Computed properties of Ru2Ni3PtAl6 (Cm)

This crystal was built from RuNi2Al3 (Cmmm; itself made from NiAl by substitution) by replacing 25% of the Ni by Pt in an ordered pattern.

Method
r2SCAN: meta-GGA DFT (VASP), gave the structure
PET-OMat-S: machine-learned potential, relaxed for itself

Computing times, on virtual CPUs of a shared Intel Xeon server
Method | k-points | One run
r2SCAN (VASP) | 7×7×5 | 3.2 min on 8 CPUs
SCAN (VASP) | 7×7×5 | 6.2 min on 4 CPUs
PET-OMat-S | n/a | under 1 s on 1 CPU
One run is the wall time to compute the 12-atom cell from scratch, at fixed geometry with those k-points, plus any analysis of its bands, orbitals and charges, which differs between methods.

The properties listed below are for a state with no moment on Ni. The density of states is a broadened average over interpolated bands, and can be 20% or more from the value at the Fermi level itself.

Properties
Property | r2SCAN | PET-OMat-S
Formation energy (eV/atom) | −0.801 | −0.736
Volume per atom (Å³) | 12.70 | 13.00
Bulk modulus (GPa) | n/a | 174
Density of states within 0.4 eV of E_F (states/eV per atom) | 0.37 | n/a

It has no band gap in r2SCAN, and the states at the Fermi level are mainly Ni d and Ru d.

Stability
At 0 K, PET-OMat-S finds no imaginary vibration in a supercell of 48 atoms. Its r2SCAN energy of mixing from RuNi2Al3 and RuPt2Al3 in the Cmmm structure is +4 meV/atom.

Structure
The crystal is monoclinic, Cm (No. 8), with a = 8.154 Å, b = 6.114 Å, c = 6.449 Å, β = 108.5°. Its sites are Al 4b (0.084, 0.251, 0.336), 4b (0.417, 0.258, 0.670), 4b (0.248, 0.256, 0.992); Pt 2a (0.336, 0, 0.344); Ni 2a (0.835, 0, 0.339), 2a (0.165, 0, 0.660), 2a (0.665, 0, 0.660); Ru 2a (0.001, 0, 0.001), 2a (0.499, 0, 0.999).